Relaxed structures: LaRhGe3

Films of LaRhGe3 with (100) faces were cut to different thicknesses. Each has the bulk's composition, and bare surfaces. Indices refer to the conventional cell of the ordered crystal (I4mm). The in-plane lattice was held at the bulk's, and all atoms relaxed.

LaRhGe3 (I4mm), relaxed in PBE (Quantum ESPRESSO):
{"group": "I4mm", "cell": {"a": 4.461, "c": 10.153}, "sites": [["Ge", "2a", 0, 0, 0.9996], ["Ge", "4b", 0, 0.5, 0.1585], ["La", "2a", 0, 0, 0.4205], ["Rh", "2a", 0, 0, 0.7612]]}

The (100) surface of LaRhGe3 (I4mm), 4.5 Å film, relaxed in PBE (Quantum ESPRESSO):
10
Lattice="10.1527 0 0 0 4.4615 0 0 0 15.2315" pbc="T T F"
Ge 6.744 0 6.285
Ge 1.528 0 6.367
Ge 5.201 2.231 6.531
Rh 2.654 2.231 6.675
La 9.237 2.231 6.768
La 4.161 0 8.463
Rh 7.731 0 8.557
Ge 0.125 0 8.701
Ge 1.667 2.231 8.947
Ge 6.604 2.231 8.864

The (100) surface of LaRhGe3 (I4mm), 6.7 Å film, relaxed in PBE (Quantum ESPRESSO):
15
Lattice="10.1527 0 0 0 4.4615 0 0 0 17.463" pbc="T T F"
Ge 6.753 0 6.39
Ge 5.164 2.231 6.446
Ge 1.639 0 6.45
Rh 2.683 2.231 6.652
La 9.264 2.231 6.702
La 4.237 0 8.731
Rh 7.682 0 8.731
Ge 10.125 0 8.731
Ge 1.524 2.231 8.731
Ge 6.593 2.231 8.731
Rh 2.683 2.231 10.811
La 9.264 2.231 10.761
Ge 1.639 0 11.013
Ge 5.164 2.231 11.017
Ge 6.753 0 11.073

The (100) surface of LaRhGe3 (I4mm), 8.9 Å film, relaxed in PBE (Quantum ESPRESSO):
20
Lattice="10.1527 0 0 0 4.4615 0 0 0 19.6944" pbc="T T F"
Ge 1.622 0 6.413
Ge 6.739 0 6.379
Ge 5.142 2.231 6.408
Rh 2.693 2.231 6.657
La 9.32 2.231 6.739
La 4.232 0 8.702
Rh 7.7 0 8.728
Ge 10.139 0 8.745
Ge 6.629 2.231 8.669
Ge 1.586 2.231 8.767
Ge 6.662 0 10.928
Ge 5.063 2.231 10.95
Ge 1.552 0 11.026
Rh 2.624 2.231 10.967
La 9.309 2.231 10.992
La 4.243 0 12.956
Rh 7.769 0 13.037
Ge 0.066 0 13.287
Ge 1.663 2.231 13.315
Ge 6.699 2.231 13.281
